Relaxed structures from a DFT study of Ge on Te's site in ZnTe (F-43m)

They can include metastable forms and reference structures, such as a clean host or a free molecule. Learned potentials proposed many of the starting structures, and made any amorphous part.

A periodic cell (GeTe63Zn64, charge +1, net moment 1 μB), relaxed in r2SCAN+rVV10:
128
Lattice="-12.1628 0 12.1628 0 12.1628 12.1628 -12.1628 12.1628 0" pbc="T T T"
Zn -9.125 6.084 3.039
Zn -3.04 6.071 3.034
Zn -12.159 9.144 3.035
Zn -6.091 9.13 3.052
Zn -0.164 3.207 3.204
Te -4.551 4.539 4.546
Te -10.614 10.656 4.542
Te -13.662 13.614 4.542
Te -7.596 7.592 4.564
Zn -3.04 3.041 6.076
Zn -12.161 6.088 6.072
Zn -6.07 6.073 6.071
Zn -15.201 9.123 6.08
Zn -9.114 9.124 6.075
Zn -3.039 9.095 6.065
Zn -12.118 12.127 6.104
Zn -6.061 12.139 6.098
Zn -9.078 15.166 6.113
Zn -12.159 18.237 6.08
Te -7.602 4.553 7.598
Te -10.642 7.599 7.601
Te -4.561 7.589 7.597
Te -13.684 10.642 7.606
Te -7.601 10.632 7.605
Te -16.734 13.675 7.609
Te -10.638 13.68 7.609
Te -13.673 16.706 7.59
Zn -6.101 3.056 9.135
Zn -15.203 6.084 9.119
Zn -9.114 6.081 9.112
Zn -3.041 6.077 9.108
Zn -18.245 9.126 9.123
Zn -12.158 9.123 9.123
Zn -6.084 9.109 9.117
Zn -0.02 9.129 9.123
Zn -3.067 12.133 9.086
Zn -15.2 12.164 9.131
Zn -9.116 12.156 9.127
Zn -12.157 15.201 9.131
Zn -6.084 15.199 9.122
Zn -9.125 18.248 9.13
Te -10.652 4.541 10.637
Te -13.686 7.606 10.642
Te -7.606 7.589 10.644
Te -16.727 10.645 10.647
Te -10.643 10.639 10.644
Te -4.569 10.629 10.636
Te -13.681 13.681 10.644
Te -7.604 13.683 10.642
Te -16.723 16.715 10.642
Te -10.643 16.724 10.642
Te -13.687 19.752 10.637
Te -19.81 13.667 10.686
Zn -12.136 6.108 12.132
Zn -6.081 6.078 12.149
Zn -3.04 9.123 12.146
Zn -3.076 15.164 12.119
Zn -12.157 0.157 12.187
Zn -9.199 3.033 12.217
Zn -21.291 9.139 12.17
Zn -15.204 9.127 12.166
Zn -9.119 9.127 12.158
Zn -18.247 12.152 12.183
Zn -12.159 12.164 12.165
Zn -6.091 12.153 12.15
Zn -15.199 15.201 12.168
Zn -9.124 15.204 12.162
Zn -12.161 18.247 12.167
Zn -6.092 18.25 12.164
Ge -22.64 13.449 13.513
Te -13.67 4.53 13.614
Te -16.726 7.599 13.686
Te -10.639 7.605 13.68
Te -13.681 10.639 13.683
Te -7.604 10.638 13.683
Te -19.796 10.671 13.707
Te -16.724 13.681 13.686
Te -10.642 13.682 13.683
Te -4.57 13.674 13.676
Te -19.774 16.696 13.686
Te -13.685 16.723 13.683
Te -7.603 16.724 13.682
Te -16.726 19.761 13.68
Te -10.644 19.767 13.685
Te -13.663 22.823 13.65
Zn -9.095 6.108 15.176
Zn -12.161 9.129 15.2
Zn -6.085 9.124 15.197
Zn -3.063 12.128 15.159
Zn -15.201 12.163 15.203
Zn -9.125 12.162 15.199
Zn -21.334 12.317 15.189
Zn -18.233 15.199 15.215
Zn -12.164 15.204 15.202
Zn -6.094 15.197 15.193
Zn -15.199 18.247 15.2
Te -13.668 7.574 16.708
Te -16.716 10.631 16.723
Te -10.642 10.638 16.721
Te -19.727 13.669 16.749
Te -13.684 13.682 16.722
Te -7.604 13.681 16.721
Te -22.739 16.695 16.713
Te -16.72 16.728 16.723
Te -10.643 16.723 16.724
Te -19.764 19.768 16.726
Te -13.679 19.776 16.717
Te -16.727 22.803 16.724
Zn -9.128 9.127 18.241
Zn -12.166 12.162 18.235
Zn -6.093 12.164 18.236
Zn -15.203 15.202 18.24
Zn -9.13 15.2 18.239
Zn -18.239 18.248 18.243
Te -13.688 10.624 19.744
Te -16.726 13.683 19.761
Te -10.647 13.678 19.762
Te -19.761 16.732 19.772
Te -13.686 16.731 19.757
Te -22.809 19.763 19.767
Te -16.725 19.769 19.765
Te -19.769 22.804 19.767
Zn -9.141 12.152 21.283
Zn -12.181 15.199 21.263
Te -13.722 13.669 22.753
Te -16.733 16.732 22.802
Te -19.772 19.777 22.81
Te -22.831 22.83 22.832

A periodic cell (GeTe26Zn27, charge +2), relaxed in HSE06:
54
Lattice="9.1221 0 -9.1221 0 9.1221 -9.1221 9.1221 9.1221 0" pbc="T T T"
Ge 10.802 9.931 -16.869
Te 13.73 13.713 -16.653
Te 16.772 16.774 -16.737
Zn 12.306 9.207 -15.099
Te 10.655 7.651 -13.722
Te 10.701 13.682 -13.658
Te 16.74 13.732 -13.689
Te 13.697 16.731 -13.689
Te 7.566 10.588 -13.648
Te 13.759 10.684 -13.616
Zn 6.091 6.11 -12.161
Zn 9.091 15.176 -12.157
Zn 9.167 9.134 -12.124
Zn 6.033 12.138 -12.12
Zn 12.178 12.15 -12.097
Te 10.576 4.585 -10.681
Te 16.674 10.673 -10.704
Te 10.636 16.694 -10.658
Te 7.611 7.611 -10.645
Te 13.674 7.575 -10.634
Te 4.494 10.548 -10.584
Te 10.65 10.642 -10.614
Te 7.582 13.647 -10.634
Te 13.693 13.71 -10.645
Zn 9.132 6.136 -9.106
Zn 6.129 9.109 -9.074
Zn 12.167 9.11 -9.123
Zn 15.148 12.141 -9.134
Zn 9.125 12.167 -9.109
Zn 6.12 15.231 -9.124
Zn 12.15 15.187 -9.121
Te 7.566 4.57 -7.659
Te 4.542 7.596 -7.604
Te 10.643 7.609 -7.598
Te 7.621 10.634 -7.59
Te 13.657 10.638 -7.609
Te 10.638 13.683 -7.602
Zn 0.023 6.102 -6.101
Zn 6.052 6.066 -6.058
Zn 12.153 6.137 -6.083
Zn 9.113 9.104 -6.076
Zn 15.174 9.132 -6.127
Zn 6.155 12.159 -6.06
Zn 12.147 12.165 -6.091
Zn 8.753 3.411 -5.715
Te 7.599 7.565 -4.571
Te 10.63 10.63 -4.587
Te 4.543 4.526 -4.549
Zn 3.043 6.104 -3.071
Zn 12.114 9.1 -3.094
Zn 9.11 12.151 -3.106
Zn 6.084 9.058 -3.035
Zn 3.342 3.414 -0.289
Zn 9.054 9.181 -0.152

A periodic cell (GeTe26Zn27, charge +1, net moment 1 μB), relaxed in HSE06:
54
Lattice="9.1221 0 -9.1221 0 9.1221 -9.1221 9.1221 9.1221 0" pbc="T T T"
Te 13.694 13.669 -16.66
Te 16.719 16.71 -16.743
Ge 10.33 10.252 -16.46
Zn 12.165 9.233 -15.159
Te 10.636 7.595 -13.698
Te 7.633 10.582 -13.732
Te 10.659 13.664 -13.674
Te 16.719 13.692 -13.687
Te 13.677 16.712 -13.682
Te 13.708 10.638 -13.639
Zn 15.186 15.192 -12.156
Zn 9.132 9.096 -12.14
Zn 12.172 12.159 -12.137
Te 10.566 4.549 -10.674
Te 4.576 10.569 -10.683
Te 16.673 10.624 -10.679
Te 7.585 7.587 -10.644
Te 13.661 7.565 -10.635
Te 10.638 10.629 -10.646
Te 7.592 13.652 -10.649
Te 13.664 13.694 -10.622
Te 10.604 16.73 -10.636
Zn 9.089 0.079 -9.156
Zn 3.018 6.105 -9.118
Zn 9.097 6.101 -9.097
Zn 6.095 9.098 -9.083
Zn 12.155 9.121 -9.126
Zn 9.128 12.156 -9.123
Zn 15.181 12.15 -9.138
Zn 6.08 15.189 -9.132
Te 7.598 4.526 -7.62
Te 4.516 7.63 -7.583
Te 10.634 7.593 -7.608
Te 7.605 10.63 -7.605
Te 13.673 10.628 -7.612
Te 10.633 13.679 -7.611
Zn 9.137 3.083 -6.07
Zn 6.054 6.08 -6.086
Zn 12.129 6.106 -6.067
Zn 9.107 9.105 -6.086
Zn 15.174 9.092 -6.113
Zn 6.115 12.121 -6.051
Zn 12.147 12.154 -6.105
Zn 9.115 15.197 -6.094
Te 4.549 4.532 -4.577
Te 7.592 7.567 -4.576
Te 10.627 10.627 -4.586
Zn 6.103 3.044 -3.082
Zn 3.041 6.074 -3.058
Zn 12.104 9.09 -3.076
Zn 9.08 12.113 -3.084
Zn 9.1 6.075 -3.037
Zn 6.07 9.059 -3.041
Zn 3.361 3.361 -0.333

A periodic cell (GeTe26Zn27), relaxed in HSE06:
54
Lattice="9.1221 0 -9.1221 0 9.1221 -9.1221 9.1221 9.1221 0" pbc="T T T"
Zn 9.196 9.161 -18.197
Ge 10.665 10.385 -16.751
Te 16.729 16.692 -16.756
Te 13.672 13.698 -16.685
Zn 9.117 6.084 -15.199
Zn 6.135 9.134 -15.239
Zn 12.076 9.167 -15.24
Zn 15.18 12.146 -15.177
Te 7.752 10.684 -13.831
Te 10.665 7.557 -13.669
Te 13.677 10.588 -13.687
Te 10.716 13.707 -13.683
Te 16.71 13.678 -13.685
Te 13.722 16.811 -13.65
Zn 6.084 6.096 -12.165
Zn 9.152 9.132 -12.203
Zn 6.082 12.131 -12.157
Zn 12.208 12.14 -12.167
Zn 18.21 12.149 -12.155
Zn 9.113 15.185 -12.169
Zn 3.022 9.145 -12.113
Te 7.554 7.692 -10.673
Te 10.654 10.634 -10.654
Te 7.6 13.636 -10.65
Te 10.626 16.687 -10.653
Te 10.585 4.588 -10.648
Te 13.692 7.579 -10.646
Te 16.734 10.59 -10.645
Te 13.697 13.681 -10.644
Te 4.406 10.706 -10.489
Zn 9.082 6.17 -9.169
Zn 15.223 12.137 -9.159
Zn 3.051 6.087 -9.123
Zn 6.023 9.149 -9.09
Zn 12.173 9.119 -9.128
Zn 9.138 12.149 -9.112
Zn 6.081 15.184 -9.133
Zn 11.868 3.193 -8.859
Te 7.616 4.574 -7.663
Te 4.558 7.576 -7.57
Te 10.642 7.605 -7.604
Te 7.591 10.643 -7.596
Te 13.697 10.636 -7.613
Te 10.645 13.678 -7.602
Zn 9.352 3.203 -6.28
Zn 6.092 6.066 -6.072
Zn 12.216 6.166 -6.051
Zn 9.12 9.127 -6.079
Zn 12.157 12.147 -6.092
Te 4.576 4.512 -4.56
Te 7.608 7.577 -4.564
Te 10.636 10.639 -4.551
Zn 3.067 6.06 -3.034
Zn 6.087 9.118 -3.044

A periodic cell (GeTe26Zn27, charge -2), relaxed in HSE06:
54
Lattice="9.1221 0 -9.1221 0 9.1221 -9.1221 9.1221 9.1221 0" pbc="T T T"
Zn 15.208 15.219 -18.202
Zn 9.303 9.293 -18.065
Zn 12.012 12.013 -18.094
Te 13.665 13.665 -16.765
Ge 10.647 10.68 -16.716
Te 16.743 16.745 -16.743
Zn 11.994 9.285 -15.376
Zn 9.261 12.001 -15.354
Zn 9.105 6.12 -15.186
Zn 6.11 9.111 -15.19
Zn 15.157 12.172 -15.199
Zn 12.165 15.161 -15.204
Te 10.661 7.622 -13.7
Te 13.653 10.602 -13.718
Te 7.604 10.657 -13.688
Te 10.603 13.658 -13.711
Te 16.725 13.66 -13.688
Te 13.674 16.706 -13.693
Zn 12.125 6.099 -12.161
Zn 9.113 9.115 -12.19
Zn 15.208 9.193 -12.162
Zn 6.081 12.148 -12.158
Zn 12.169 12.173 -12.214
Zn 9.174 15.217 -12.166
Zn 15.205 15.196 -12.166
Zn 9.116 3.052 -12.115
Zn 3.057 9.11 -12.132
Te 13.695 7.603 -10.652
Te 10.64 10.641 -10.655
Te 10.679 4.545 -10.623
Te 7.607 7.588 -10.641
Te 16.759 10.603 -10.608
Te 4.553 10.658 -10.635
Te 7.601 13.699 -10.649
Te 13.68 13.661 -10.646
Te 10.625 16.743 -10.624
Zn 6.129 3.054 -9.132
Zn 9.121 6.048 -9.127
Zn 3.062 6.12 -9.14
Zn 6.056 9.115 -9.136
Zn 12.173 9.129 -9.127
Zn 9.121 12.178 -9.124
Te 7.622 4.546 -7.57
Te 4.548 7.621 -7.585
Te 10.643 7.592 -7.604
Te 7.591 10.639 -7.605
Te 13.698 10.644 -7.598
Te 10.644 13.701 -7.602
Zn 3.045 3.055 -6.077
Zn 6.086 6.098 -6.12
Zn 9.121 9.127 -6.074
Te 4.567 4.577 -4.556
Te 7.596 7.602 -4.55
Te 10.648 10.642 -4.547

A periodic cell (GeTe26Zn27, charge -1, net moment 1 μB), relaxed in HSE06:
54
Lattice="9.1221 0 -9.1221 0 9.1221 -9.1221 9.1221 9.1221 0" pbc="T T T"
Zn 15.204 15.203 -18.23
Zn 9.251 9.222 -18.123
Ge 10.655 10.537 -16.727
Te 13.672 13.679 -16.714
Te 16.731 16.716 -16.743
Zn 9.32 12.161 -15.387
Zn 12.032 9.22 -15.305
Zn 9.109 6.098 -15.191
Zn 6.121 9.125 -15.209
Zn 15.176 12.157 -15.182
Zn 12.188 15.226 -15.187
Te 7.67 10.675 -13.751
Te 10.656 7.583 -13.679
Te 13.669 10.596 -13.7
Te 10.663 13.681 -13.694
Te 16.719 13.669 -13.679
Te 13.698 16.754 -13.67
Zn 6.082 6.084 -12.162
Zn 12.161 6.079 -12.158
Zn 9.128 9.126 -12.195
Zn 15.209 9.155 -12.162
Zn 6.084 12.133 -12.159
Zn 12.189 12.154 -12.189
Zn 9.142 15.204 -12.166
Zn 9.101 3.034 -12.135
Zn 3.042 9.129 -12.123
Te 7.585 7.633 -10.657
Te 10.643 10.64 -10.651
Te 7.599 13.671 -10.651
Te 10.625 4.567 -10.64
Te 13.695 7.592 -10.648
Te 16.744 10.595 -10.625
Te 4.492 10.683 -10.572
Te 13.689 13.668 -10.646
Te 10.63 16.714 -10.637
Zn 6.114 3.032 -9.146
Zn 3.058 6.101 -9.132
Zn 9.103 6.107 -9.145
Zn 6.042 9.13 -9.115
Zn 12.172 9.127 -9.127
Zn 9.127 12.168 -9.117
Zn 11.949 3.048 -8.923
Te 7.618 4.555 -7.618
Te 4.555 7.596 -7.58
Te 10.642 7.602 -7.604
Te 7.593 10.639 -7.602
Te 13.696 10.64 -7.604
Te 10.646 13.689 -7.601
Zn 3.041 3.044 -6.083
Zn 6.09 6.081 -6.095
Zn 9.12 9.128 -6.074
Te 4.574 4.545 -4.558
Te 7.6 7.588 -4.556
Te 10.644 10.64 -4.55

A periodic cell (GeTe26Zn27, net moment 2 μB), relaxed in HSE06:
54
Lattice="9.1221 0 -9.1221 0 9.1221 -9.1221 9.1221 9.1221 0" pbc="T T T"
Zn 12.129 12.1 -18.189
Zn 15.21 15.209 -18.236
Te 16.744 16.75 -16.756
Ge 10.617 10.552 -16.75
Te 13.673 13.654 -16.717
Zn 9.125 6.122 -15.213
Zn 12.128 9.328 -15.224
Zn 9.195 12.096 -15.229
Zn 15.221 12.174 -15.189
Zn 12.165 15.2 -15.203
Te 10.665 7.635 -13.711
Te 7.612 10.611 -13.693
Te 10.655 13.658 -13.688
Te 16.737 13.705 -13.692
Te 13.684 16.713 -13.687
Te 13.723 10.658 -13.645
Zn 6.083 6.084 -12.163
Zn 12.156 6.089 -12.168
Zn 9.136 9.108 -12.153
Zn 18.23 12.168 -12.172
Zn 9.132 15.208 -12.161
Zn 12.182 12.174 -12.144
Te 16.685 10.648 -10.683
Te 10.639 4.524 -10.626
Te 7.606 7.587 -10.637
Te 13.675 7.583 -10.636
Te 4.552 10.61 -10.636
Te 10.645 10.64 -10.64
Te 7.607 13.676 -10.64
Te 13.678 13.705 -10.628
Te 10.616 16.744 -10.631
Zn 9.157 0.171 -9.106
Zn 3.034 6.122 -9.119
Zn 9.126 6.073 -9.118
Zn 6.089 9.109 -9.108
Zn 12.163 9.127 -9.119
Zn 9.133 12.168 -9.113
Zn 15.199 12.168 -9.136
Te 7.626 4.518 -7.602
Te 4.529 7.64 -7.576
Te 10.644 7.592 -7.603
Te 7.606 10.641 -7.601
Te 13.682 10.64 -7.604
Te 10.643 13.696 -7.603
Zn 6.078 6.089 -6.091
Zn 9.127 9.127 -6.085
Zn 15.202 9.106 -6.099
Zn 12.154 12.165 -6.092
Te 4.555 4.555 -4.57
Te 7.609 7.584 -4.573
Te 10.641 10.64 -4.565
Zn 6.083 3.063 -3.041
Zn 6.082 9.091 -3.042
Zn 12.148 9.104 -3.047

A periodic cell (GeTe26Zn27, charge +2), relaxed in DD-RSH-CAM:
54
Lattice="9.1221 0 -9.1221 0 9.1221 -9.1221 9.1221 9.1221 0" pbc="T T T"
Ge 10.771 9.984 -16.856
Te 16.779 16.785 -16.751
Te 13.738 13.704 -16.643
Zn 12.312 9.257 -15.071
Te 10.669 7.66 -13.724
Te 7.586 10.571 -13.666
Te 10.715 13.67 -13.658
Te 16.75 13.76 -13.689
Te 13.698 16.735 -13.686
Te 13.785 10.711 -13.587
Zn 6.093 6.118 -12.156
Zn 9.095 15.159 -12.159
Zn 9.174 9.125 -12.12
Zn 6.036 12.105 -12.128
Zn 12.192 12.16 -12.071
Te 10.572 4.565 -10.676
Te 16.64 10.693 -10.737
Te 10.618 16.708 -10.654
Te 7.613 7.615 -10.636
Te 13.667 7.553 -10.629
Te 4.485 10.54 -10.575
Te 10.654 10.641 -10.611
Te 7.578 13.629 -10.644
Te 13.689 13.743 -10.63
Zn 18.144 9.212 -9.304
Zn 3.013 6.094 -9.107
Zn 9.134 6.126 -9.107
Zn 6.126 9.106 -9.065
Zn 12.166 9.101 -9.125
Zn 15.131 12.144 -9.142
Zn 9.127 12.166 -9.109
Zn 6.128 15.216 -9.123
Te 7.57 4.554 -7.667
Te 4.523 7.623 -7.585
Te 10.646 7.598 -7.597
Te 7.623 10.634 -7.588
Te 13.654 10.634 -7.612
Te 10.636 13.688 -7.604
Zn 0.034 6.124 -6.109
Zn 6.041 6.054 -6.071
Zn 12.16 6.133 -6.079
Zn 9.113 9.096 -6.079
Zn 15.173 9.124 -6.135
Zn 12.142 12.163 -6.097
Zn 6.178 12.165 -6.047
Zn 8.784 3.388 -5.736
Te 7.603 7.545 -4.582
Te 10.627 10.628 -4.591
Te 4.547 4.507 -4.549
Zn 3.038 6.083 -3.076
Zn 12.106 9.097 -3.095
Zn 9.104 12.152 -3.121
Zn 6.079 9.021 -3.042
Zn 3.347 3.412 -0.28

A periodic cell (GeTe26Zn27, charge +1, net moment 1 μB), relaxed in DD-RSH-CAM:
54
Lattice="9.1221 0 -9.1221 0 9.1221 -9.1221 9.1221 9.1221 0" pbc="T T T"
Te 16.726 16.717 -16.751
Te 13.685 13.66 -16.65
Ge 10.345 10.263 -16.48
Zn 12.189 9.245 -15.154
Te 10.644 7.603 -13.706
Te 7.645 10.587 -13.744
Te 10.664 13.671 -13.667
Te 16.724 13.702 -13.691
Te 13.684 16.716 -13.684
Te 13.722 10.645 -13.625
Zn 15.186 15.191 -12.155
Zn 9.134 9.095 -12.144
Zn 12.173 12.159 -12.132
Te 10.557 4.541 -10.666
Te 4.569 10.563 -10.676
Te 16.661 10.63 -10.691
Te 7.586 7.589 -10.647
Te 13.656 7.555 -10.629
Te 10.637 10.63 -10.647
Te 7.583 13.647 -10.647
Te 13.663 13.7 -10.617
Te 10.601 16.727 -10.642
Zn 18.207 9.205 -9.184
Zn 3.015 6.109 -9.115
Zn 9.096 6.103 -9.098
Zn 6.096 9.095 -9.082
Zn 12.156 9.122 -9.127
Zn 9.128 12.157 -9.125
Zn 15.179 12.15 -9.137
Zn 6.076 15.182 -9.121
Te 7.594 4.531 -7.62
Te 4.517 7.631 -7.579
Te 10.636 7.595 -7.609
Te 7.605 10.632 -7.606
Te 13.673 10.629 -7.611
Te 10.633 13.679 -7.611
Zn 9.149 3.101 -6.076
Zn 6.049 6.074 -6.085
Zn 12.131 6.109 -6.066
Zn 9.107 9.106 -6.087
Zn 15.179 9.093 -6.117
Zn 12.148 12.154 -6.104
Zn 9.119 15.203 -6.098
Zn 6.121 12.122 -6.048
Te 4.547 4.529 -4.568
Te 7.593 7.564 -4.58
Te 10.628 10.628 -4.586
Zn 6.103 3.029 -3.083
Zn 3.03 6.068 -3.055
Zn 12.103 9.087 -3.078
Zn 9.077 12.114 -3.089
Zn 9.094 6.068 -3.036
Zn 6.068 9.041 -3.039
Zn 3.333 3.331 -0.304

A periodic cell (GeTe26Zn27), relaxed in DD-RSH-CAM:
54
Lattice="9.1221 0 -9.1221 0 9.1221 -9.1221 9.1221 9.1221 0" pbc="T T T"
Ge 10.665 10.35 -16.75
Te 16.726 16.689 -16.758
Te 13.67 13.705 -16.677
Zn 9.117 6.083 -15.201
Zn 6.142 9.141 -15.239
Zn 12.095 9.146 -15.216
Zn 15.181 12.144 -15.179
Zn 12.225 15.303 -15.164
Te 7.778 10.7 -13.856
Te 10.664 7.55 -13.662
Te 13.682 10.591 -13.682
Te 10.729 13.713 -13.682
Te 16.708 13.679 -13.686
Te 13.732 16.832 -13.641
Zn 6.083 6.096 -12.165
Zn 9.151 9.139 -12.209
Zn 6.082 12.1 -12.156
Zn 12.209 12.139 -12.163
Zn 18.209 12.148 -12.159
Zn 9.11 15.174 -12.173
Zn 3.021 9.153 -12.104
Te 7.54 7.713 -10.681
Te 10.654 10.635 -10.653
Te 7.595 13.627 -10.656
Te 10.625 16.679 -10.66
Te 10.572 4.598 -10.65
Te 13.692 7.577 -10.645
Te 16.73 10.593 -10.649
Te 13.698 13.684 -10.642
Te 4.377 10.725 -10.46
Zn 9.07 6.186 -9.178
Zn 15.221 12.136 -9.157
Zn 3.051 6.088 -9.121
Zn 0.054 9.141 -9.1
Zn 12.172 9.116 -9.128
Zn 6.013 9.158 -9.087
Zn 9.139 12.148 -9.112
Zn 6.081 15.174 -9.138
Zn 11.84 3.217 -8.836
Te 7.619 4.579 -7.672
Te 4.562 7.572 -7.565
Te 10.642 7.602 -7.605
Te 7.594 10.643 -7.596
Te 13.695 10.636 -7.613
Te 10.646 13.68 -7.602
Zn 9.384 3.22 -6.307
Zn 6.095 6.055 -6.072
Zn 9.121 9.124 -6.08
Zn 12.156 12.147 -6.092
Te 4.583 4.502 -4.556
Te 7.608 7.574 -4.566
Te 10.636 10.639 -4.552
Zn 3.074 6.049 -3.034
Zn 6.088 9.109 -3.045

A periodic cell (GeTe26Zn27, charge -2), relaxed in DD-RSH-CAM:
54
Lattice="9.1221 0 -9.1221 0 9.1221 -9.1221 9.1221 9.1221 0" pbc="T T T"
Zn 15.208 15.222 -18.211
Zn 9.303 9.288 -18.066
Zn 12.018 12.01 -18.101
Te 13.673 13.67 -16.772
Ge 10.648 10.679 -16.717
Te 16.739 16.739 -16.748
Zn 11.994 9.279 -15.377
Zn 9.256 12.003 -15.35
Zn 9.108 6.121 -15.187
Zn 6.113 9.113 -15.192
Zn 15.153 12.169 -15.201
Zn 12.163 15.155 -15.206
Te 10.667 7.615 -13.695
Te 13.657 10.595 -13.712
Te 7.596 10.663 -13.68
Te 10.596 13.666 -13.703
Te 16.726 13.659 -13.688
Te 13.673 16.708 -13.693
Zn 12.134 6.1 -12.161
Zn 9.114 9.116 -12.194
Zn 15.209 9.186 -12.162
Zn 6.082 12.16 -12.159
Zn 12.167 12.171 -12.219
Zn 9.163 15.218 -12.163
Zn 15.204 15.195 -12.166
Zn 9.119 3.05 -12.112
Zn 3.055 9.114 -12.129
Te 13.695 7.606 -10.652
Te 10.64 10.643 -10.654
Te 10.684 4.552 -10.632
Te 7.607 7.588 -10.64
Te 16.754 10.601 -10.614
Te 4.563 10.664 -10.643
Te 7.602 13.699 -10.646
Te 13.679 13.659 -10.645
Te 10.62 16.739 -10.629
Zn 6.132 3.051 -9.129
Zn 9.123 6.041 -9.123
Zn 3.059 6.12 -9.139
Zn 6.053 9.116 -9.133
Zn 12.172 9.129 -9.127
Zn 9.122 12.178 -9.125
Te 7.612 4.553 -7.563
Te 4.553 7.612 -7.58
Te 10.644 7.594 -7.603
Te 7.594 10.643 -7.607
Te 13.694 10.644 -7.598
Te 10.644 13.698 -7.602
Zn 3.046 3.056 -6.077
Zn 6.086 6.1 -6.109
Zn 9.12 9.128 -6.075
Te 4.565 4.577 -4.558
Te 7.598 7.604 -4.55
Te 10.648 10.642 -4.55

A periodic cell (GeTe26Zn27, charge -1, net moment 1 μB), relaxed in DD-RSH-CAM:
54
Lattice="9.1221 0 -9.1221 0 9.1221 -9.1221 9.1221 9.1221 0" pbc="T T T"
Zn 15.205 15.201 -18.235
Zn 9.244 9.212 -18.131
Ge 10.655 10.528 -16.726
Te 13.675 13.682 -16.718
Te 16.729 16.715 -16.746
Zn 9.325 12.167 -15.392
Zn 12.039 9.209 -15.297
Zn 9.11 6.099 -15.191
Zn 6.124 9.128 -15.208
Zn 15.174 12.155 -15.183
Zn 12.189 15.224 -15.186
Te 7.678 10.689 -13.759
Te 10.658 7.581 -13.675
Te 13.671 10.592 -13.698
Te 10.66 13.684 -13.691
Te 16.72 13.669 -13.68
Te 13.698 16.758 -13.67
Zn 6.082 6.083 -12.163
Zn 9.126 9.129 -12.199
Zn 15.21 9.149 -12.162
Zn 6.084 12.126 -12.159
Zn 12.189 12.152 -12.19
Zn 9.137 15.202 -12.166
Zn 9.101 3.032 -12.134
Zn 3.043 9.132 -12.119
Te 7.583 7.637 -10.656
Te 10.643 10.641 -10.652
Te 7.598 13.669 -10.653
Te 10.627 4.57 -10.644
Te 13.694 7.593 -10.647
Te 16.743 10.591 -10.626
Te 4.483 10.698 -10.563
Te 13.688 13.668 -10.644
Te 10.628 16.713 -10.64
Zn 6.115 3.03 -9.145
Zn 3.057 6.102 -9.131
Zn 9.102 6.105 -9.146
Zn 6.037 9.133 -9.116
Zn 12.171 9.127 -9.126
Zn 9.127 12.168 -9.117
Zn 11.943 3.055 -8.918
Te 7.615 4.557 -7.615
Te 4.557 7.595 -7.577
Te 10.642 7.601 -7.604
Te 7.592 10.64 -7.602
Te 13.697 10.641 -7.603
Te 10.646 13.691 -7.601
Zn 3.041 3.043 -6.083
Zn 6.09 6.079 -6.091
Zn 9.12 9.128 -6.075
Te 4.576 4.543 -4.556
Te 7.6 7.589 -4.556
Te 10.645 10.641 -4.549
Zn 3.044 6.077 -3.037

A periodic cell (GeTe26Zn27, net moment 2 μB), relaxed in DD-RSH-CAM:
54
Lattice="9.1221 0 -9.1221 0 9.1221 -9.1221 9.1221 9.1221 0" pbc="T T T"
Zn 12.131 12.1 -18.19
Zn 15.21 15.207 -18.237
Ge 10.615 10.547 -16.752
Te 16.747 16.752 -16.76
Te 13.673 13.655 -16.719
Zn 9.127 6.124 -15.214
Zn 12.137 9.33 -15.214
Zn 9.195 12.096 -15.225
Zn 15.221 12.175 -15.189
Zn 12.165 15.199 -15.203
Te 10.671 7.638 -13.715
Te 7.611 10.613 -13.692
Te 10.654 13.659 -13.688
Te 16.739 13.707 -13.694
Te 13.684 16.714 -13.687
Te 13.731 10.661 -13.637
Zn 6.083 6.083 -12.163
Zn 12.155 6.087 -12.169
Zn 9.137 9.106 -12.155
Zn 18.23 12.169 -12.173
Zn 9.131 15.206 -12.161
Zn 12.182 12.175 -12.143
Te 16.677 10.651 -10.692
Te 10.643 4.523 -10.625
Te 7.606 7.587 -10.637
Te 13.672 7.581 -10.634
Te 4.552 10.612 -10.637
Te 10.644 10.641 -10.641
Te 7.607 13.677 -10.639
Te 13.677 13.707 -10.626
Te 10.612 16.744 -10.629
Zn 9.145 0.168 -9.119
Zn 3.034 6.124 -9.117
Zn 9.126 6.071 -9.118
Zn 6.088 9.107 -9.106
Zn 12.163 9.127 -9.119
Zn 9.133 12.168 -9.113
Zn 15.199 12.169 -9.135
Te 7.629 4.517 -7.597
Te 4.525 7.644 -7.57
Te 10.644 7.593 -7.603
Te 7.605 10.642 -7.602
Te 13.683 10.641 -7.604
Te 10.643 13.697 -7.603
Zn 6.077 6.088 -6.093
Zn 9.127 9.127 -6.085
Zn 15.204 9.104 -6.1
Zn 12.154 12.165 -6.092
Te 4.554 4.557 -4.571
Te 7.611 7.581 -4.575
Te 10.642 10.641 -4.564
Zn 6.082 3.063 -3.042
Zn 6.082 9.081 -3.043
Zn 12.147 9.103 -3.046
